Relaxed structures: Zn2InSb2

Biaxial strain was applied to Zn2InSb2 in the (110) plane. Positive strain is tensile. Indices refer to the conventional cell of the ordered crystal (I4/mmm). The atoms and the rest of the lattice relaxed, so that the only stress is the imposed one.

Zn2InSb2 (I4/mmm), relaxed in vdW-DF3-opt1 (Quantum ESPRESSO):
{"group": "I4/mmm", "cell": {"a": 3.975, "c": 15.296}, "sites": [["In", "2a", 0, 0, 0], ["Sb", "4e", 0, 0, 0.373], ["Zn", "4d", 0, 0.5, 0.25]]}

Zn2InSb2 (I4/mmm), relaxed in WC (GPAW):
{"group": "I4/mmm", "cell": {"a": 3.945, "c": 15.175}, "sites": [["In", "2a", 0, 0, 0], ["Sb", "4e", 0, 0, 0.3745], ["Zn", "4d", 0, 0.5, 0.25]]}

Zn2InSb2 (I4/mmm), relaxed in HSE06 (our DFT code):
{"group": "I4/mmm", "cell": {"a": 4.056, "c": 15.501}, "sites": [["In", "2a", 0, 0, 0], ["Sb", "4e", 0, 0, 0.3691], ["Zn", "4d", 0, 0.5, 0.25]]}

Zn2InSb2 (I4/mmm), relaxed in HSE12s (our DFT code):
{"group": "I4/mmm", "cell": {"a": 4.067, "c": 15.494}, "sites": [["In", "2a", 0, 0, 0], ["Sb", "4e", 0, 0, 0.3692], ["Zn", "4d", 0, 0.5, 0.25]]}

Zn2InSb2 (I4/mmm), relaxed in vdW-DF-cx (SIESTA):
{"group": "I4/mmm", "cell": {"a": 3.981, "c": 15.326}, "sites": [["In", "2a", 0, 0, 0], ["Sb", "4e", 0, 0, 0.375], ["Zn", "4d", 0, 0.5, 0.25]]}

Zn2InSb2 (I4/mmm), -2.4% biaxial strain in the (110) plane, relaxed in r2SCAN (our DFT code):
{"group": "Fmmm", "cell": {"a": 5.579, "b": 5.912, "c": 15.144}, "sites": [["In", "4a", 0, 0, 0], ["Sb", "8i", 0, 0, 0.3697], ["Zn", "8f", 0.25, 0.25, 0.25]]}

Zn2InSb2 (I4/mmm), -2.4% biaxial strain in the (110) plane, relaxed in PBEsol (our DFT code):
{"group": "Fmmm", "cell": {"a": 5.451, "b": 5.778, "c": 14.831}, "sites": [["In", "4a", 0, 0, 0], ["Sb", "8i", 0, 0, 0.3758], ["Zn", "8f", 0.25, 0.25, 0.25]]}

Zn2InSb2 (I4/mmm), -2.4% biaxial strain in the (110) plane, relaxed in vdW-DF3-opt1 (Quantum ESPRESSO):
{"group": "Fmmm", "cell": {"a": 5.486, "b": 5.813, "c": 14.93}, "sites": [["In", "4a", 0, 0, 0], ["Sb", "8i", 0, 0, 0.3746], ["Zn", "8f", 0.25, 0.25, 0.25]]}

Zn2InSb2 (I4/mmm), -2.4% biaxial strain in the (110) plane, relaxed in r2SCAN+SOC (our DFT code):
{"group": "Fmmm", "cell": {"a": 5.586, "b": 5.924, "c": 15.108}, "sites": [["In", "4a", 0, 0, 0], ["Sb", "8i", 0, 0, 0.3697], ["Zn", "8f", 0.25, 0.25, 0.25]]}

Zn2InSb2 (I4/mmm), -2.4% biaxial strain in the (110) plane, relaxed in HSE06 (our DFT code):
{"group": "Fmmm", "cell": {"a": 5.598, "b": 5.891, "c": 15.128}, "sites": [["In", "4a", 0, 0, 0], ["Sb", "8i", 0, 0, 0.3711], ["Zn", "8f", 0.25, 0.25, 0.25]]}

Zn2InSb2 (I4/mmm), -2.4% biaxial strain in the (110) plane, relaxed in HSE12s (our DFT code):
{"group": "Fmmm", "cell": {"a": 5.614, "b": 5.911, "c": 15.121}, "sites": [["In", "4a", 0, 0, 0], ["Sb", "8i", 0, 0, 0.3712], ["Zn", "8f", 0.25, 0.25, 0.25]]}

Zn2InSb2 (I4/mmm), -2.4% biaxial strain in the (110) plane, relaxed in vdW-DF-cx (SIESTA):
{"group": "Fmmm", "cell": {"a": 5.495, "b": 5.819, "c": 14.956}, "sites": [["In", "4a", 0, 0, 0], ["Sb", "8i", 0, 0, 0.3765], ["Zn", "8f", 0.25, 0.25, 0.25]]}

Zn2InSb2 (I4/mmm), -1.2% biaxial strain in the (110) plane, relaxed in r2SCAN (our DFT code):
{"group": "Fmmm", "cell": {"a": 5.648, "b": 5.82, "c": 15.33}, "sites": [["In", "4a", 0, 0, 0], ["Sb", "8i", 0, 0, 0.3687], ["Zn", "8f", 0.25, 0.25, 0.25]]}

Zn2InSb2 (I4/mmm), -1.2% biaxial strain in the (110) plane, relaxed in PBEsol (our DFT code):
{"group": "Fmmm", "cell": {"a": 5.518, "b": 5.673, "c": 15.014}, "sites": [["In", "4a", 0, 0, 0], ["Sb", "8i", 0, 0, 0.3752], ["Zn", "8f", 0.25, 0.25, 0.25]]}

Zn2InSb2 (I4/mmm), -1.2% biaxial strain in the (110) plane, relaxed in vdW-DF3-opt1 (Quantum ESPRESSO):
{"group": "Fmmm", "cell": {"a": 5.553, "b": 5.716, "c": 15.113}, "sites": [["In", "4a", 0, 0, 0], ["Sb", "8i", 0, 0, 0.3738], ["Zn", "8f", 0.25, 0.25, 0.25]]}

Zn2InSb2 (I4/mmm), -1.2% biaxial strain in the (110) plane, relaxed in r2SCAN+SOC (our DFT code):
{"group": "Fmmm", "cell": {"a": 5.655, "b": 5.83, "c": 15.294}, "sites": [["In", "4a", 0, 0, 0], ["Sb", "8i", 0, 0, 0.3688], ["Zn", "8f", 0.25, 0.25, 0.25]]}

Zn2InSb2 (I4/mmm), -1.2% biaxial strain in the (110) plane, relaxed in HSE06 (our DFT code):
{"group": "Fmmm", "cell": {"a": 5.667, "b": 5.802, "c": 15.314}, "sites": [["In", "4a", 0, 0, 0], ["Sb", "8i", 0, 0, 0.3701], ["Zn", "8f", 0.25, 0.25, 0.25]]}

Zn2InSb2 (I4/mmm), -1.2% biaxial strain in the (110) plane, relaxed in HSE12s (our DFT code):
{"group": "Fmmm", "cell": {"a": 5.683, "b": 5.821, "c": 15.307}, "sites": [["In", "4a", 0, 0, 0], ["Sb", "8i", 0, 0, 0.3702], ["Zn", "8f", 0.25, 0.25, 0.25]]}

Zn2InSb2 (I4/mmm), -1.2% biaxial strain in the (110) plane, relaxed in vdW-DF-cx (SIESTA):
{"group": "Fmmm", "cell": {"a": 5.563, "b": 5.706, "c": 15.14}, "sites": [["In", "4a", 0, 0, 0], ["Sb", "8i", 0, 0, 0.376], ["Zn", "8f", 0.25, 0.25, 0.25]]}

Zn2InSb2 (I4/mmm), +1.2% biaxial strain in the (110) plane, relaxed in r2SCAN (our DFT code):
{"group": "Fmmm", "cell": {"a": 5.628, "b": 5.785, "c": 15.702}, "sites": [["In", "4a", 0, 0, 0], ["Sb", "8i", 0, 0, 0.3668], ["Zn", "8f", 0.25, 0.25, 0.25]]}

Zn2InSb2 (I4/mmm), +1.2% biaxial strain in the (110) plane, relaxed in PBEsol (our DFT code):
{"group": "Fmmm", "cell": {"a": 5.506, "b": 5.652, "c": 15.378}, "sites": [["In", "4a", 0, 0, 0], ["Sb", "8i", 0, 0, 0.373], ["Zn", "8f", 0.25, 0.25, 0.25]]}

Zn2InSb2 (I4/mmm), +1.2% biaxial strain in the (110) plane, relaxed in vdW-DF3-opt1 (Quantum ESPRESSO):
{"group": "Fmmm", "cell": {"a": 5.533, "b": 5.688, "c": 15.481}, "sites": [["In", "4a", 0, 0, 0], ["Sb", "8i", 0, 0, 0.3718], ["Zn", "8f", 0.25, 0.25, 0.25]]}

Zn2InSb2 (I4/mmm), +1.2% biaxial strain in the (110) plane, relaxed in r2SCAN+SOC (our DFT code):
{"group": "Fmmm", "cell": {"a": 5.63, "b": 5.792, "c": 15.665}, "sites": [["In", "4a", 0, 0, 0], ["Sb", "8i", 0, 0, 0.367], ["Zn", "8f", 0.25, 0.25, 0.25]]}

Zn2InSb2 (I4/mmm), +1.2% biaxial strain in the (110) plane, relaxed in HSE06 (our DFT code):
{"group": "Fmmm", "cell": {"a": 5.676, "b": 5.805, "c": 15.686}, "sites": [["In", "4a", 0, 0, 0], ["Sb", "8i", 0, 0, 0.368], ["Zn", "8f", 0.25, 0.25, 0.25]]}

Zn2InSb2 (I4/mmm), +1.2% biaxial strain in the (110) plane, relaxed in HSE12s (our DFT code):
{"group": "Fmmm", "cell": {"a": 5.693, "b": 5.821, "c": 15.679}, "sites": [["In", "4a", 0, 0, 0], ["Sb", "8i", 0, 0, 0.3681], ["Zn", "8f", 0.25, 0.25, 0.25]]}

Zn2InSb2 (I4/mmm), +1.2% biaxial strain in the (110) plane, relaxed in vdW-DF-cx (SIESTA):
{"group": "Fmmm", "cell": {"a": 5.548, "b": 5.698, "c": 15.508}, "sites": [["In", "4a", 0, 0, 0], ["Sb", "8i", 0, 0, 0.3738], ["Zn", "8f", 0.25, 0.25, 0.25]]}

Zn2InSb2 (I4/mmm), +2.4% biaxial strain in the (110) plane, relaxed in r2SCAN (our DFT code):
{"group": "Fmmm", "cell": {"a": 5.554, "b": 5.854, "c": 15.888}, "sites": [["In", "4a", 0, 0, 0], ["Sb", "8i", 0, 0, 0.3658], ["Zn", "8f", 0.25, 0.25, 0.25]]}

Zn2InSb2 (I4/mmm), +2.4% biaxial strain in the (110) plane, relaxed in PBEsol (our DFT code):
{"group": "Fmmm", "cell": {"a": 5.436, "b": 5.719, "c": 15.561}, "sites": [["In", "4a", 0, 0, 0], ["Sb", "8i", 0, 0, 0.3716], ["Zn", "8f", 0.25, 0.25, 0.25]]}

Zn2InSb2 (I4/mmm), +2.4% biaxial strain in the (110) plane, relaxed in vdW-DF3-opt1 (Quantum ESPRESSO):
{"group": "Fmmm", "cell": {"a": 5.461, "b": 5.756, "c": 15.664}, "sites": [["In", "4a", 0, 0, 0], ["Sb", "8i", 0, 0, 0.3706], ["Zn", "8f", 0.25, 0.25, 0.25]]}

Zn2InSb2 (I4/mmm), +2.4% biaxial strain in the (110) plane, relaxed in WC (GPAW):
{"group": "Fmmm", "cell": {"a": 5.428, "b": 5.713, "c": 15.54}, "sites": [["In", "4a", 0, 0, 0], ["Sb", "8i", 0, 0, 0.372], ["Zn", "8f", 0.25, 0.25, 0.25]]}

Zn2InSb2 (I4/mmm), +2.4% biaxial strain in the (110) plane, relaxed in r2SCAN+SOC (our DFT code):
{"group": "Fmmm", "cell": {"a": 5.555, "b": 5.861, "c": 15.851}, "sites": [["In", "4a", 0, 0, 0], ["Sb", "8i", 0, 0, 0.366], ["Zn", "8f", 0.25, 0.25, 0.25]]}

Zn2InSb2 (I4/mmm), +2.4% biaxial strain in the (110) plane, relaxed in HSE06 (our DFT code):
{"group": "Fmmm", "cell": {"a": 5.609, "b": 5.874, "c": 15.872}, "sites": [["In", "4a", 0, 0, 0], ["Sb", "8i", 0, 0, 0.3669], ["Zn", "8f", 0.25, 0.25, 0.25]]}

Zn2InSb2 (I4/mmm), +2.4% biaxial strain in the (110) plane, relaxed in HSE12s (our DFT code):
{"group": "Fmmm", "cell": {"a": 5.628, "b": 5.89, "c": 15.865}, "sites": [["In", "4a", 0, 0, 0], ["Sb", "8i", 0, 0, 0.367], ["Zn", "8f", 0.25, 0.25, 0.25]]}

Zn2InSb2 (I4/mmm), +2.4% biaxial strain in the (110) plane, relaxed in vdW-DF-cx (SIESTA):
{"group": "Fmmm", "cell": {"a": 5.468, "b": 5.765, "c": 15.692}, "sites": [["In", "4a", 0, 0, 0], ["Sb", "8i", 0, 0, 0.3726], ["Zn", "8f", 0.25, 0.25, 0.25]]}

Zn2InSb2 (I4/mmm), +2.4% biaxial strain in the (110) plane, other dimensions held, relaxed in r2SCAN (our DFT code):
{"group": "Fmmm", "cell": {"a": 5.716, "b": 5.854, "c": 15.888}, "sites": [["In", "4a", 0, 0, 0], ["Sb", "8i", 0, 0, 0.3644], ["Zn", "8f", 0.25, 0.25, 0.25]]}

Zn2InSb2 (I4/mmm), +2.4% biaxial strain in the (110) plane, other dimensions held, relaxed in PBEsol (our DFT code):
{"group": "Fmmm", "cell": {"a": 5.585, "b": 5.719, "c": 15.561}, "sites": [["In", "4a", 0, 0, 0], ["Sb", "8i", 0, 0, 0.3704], ["Zn", "8f", 0.25, 0.25, 0.25]]}

Zn2InSb2 (I4/mmm), +2.4% biaxial strain in the (110) plane, other dimensions held, relaxed in vdW-DF3-opt1 (Quantum ESPRESSO):
{"group": "Fmmm", "cell": {"a": 5.621, "b": 5.756, "c": 15.664}, "sites": [["In", "4a", 0, 0, 0], ["Sb", "8i", 0, 0, 0.3693], ["Zn", "8f", 0.25, 0.25, 0.25]]}

Zn2InSb2 (I4/mmm), +2.4% biaxial strain in the (110) plane, other dimensions held, relaxed in r2SCAN+SOC (our DFT code):
{"group": "Fmmm", "cell": {"a": 5.724, "b": 5.861, "c": 15.851}, "sites": [["In", "4a", 0, 0, 0], ["Sb", "8i", 0, 0, 0.3645], ["Zn", "8f", 0.25, 0.25, 0.25]]}

Zn2InSb2 (I4/mmm), +2.4% biaxial strain in the (110) plane, other dimensions held, relaxed in HSE06 (our DFT code):
{"group": "Fmmm", "cell": {"a": 5.736, "b": 5.874, "c": 15.872}, "sites": [["In", "4a", 0, 0, 0], ["Sb", "8i", 0, 0, 0.366], ["Zn", "8f", 0.25, 0.25, 0.25]]}

Zn2InSb2 (I4/mmm), +2.4% biaxial strain in the (110) plane, other dimensions held, relaxed in HSE12s (our DFT code):
{"group": "Fmmm", "cell": {"a": 5.752, "b": 5.89, "c": 15.865}, "sites": [["In", "4a", 0, 0, 0], ["Sb", "8i", 0, 0, 0.366], ["Zn", "8f", 0.25, 0.25, 0.25]]}

Zn2InSb2 (I4/mmm), +2.4% biaxial strain in the (110) plane, other dimensions held, relaxed in vdW-DF-cx (SIESTA):
{"group": "Fmmm", "cell": {"a": 5.63, "b": 5.765, "c": 15.692}, "sites": [["In", "4a", 0, 0, 0], ["Sb", "8i", 0, 0, 0.3713], ["Zn", "8f", 0.25, 0.25, 0.25]]}
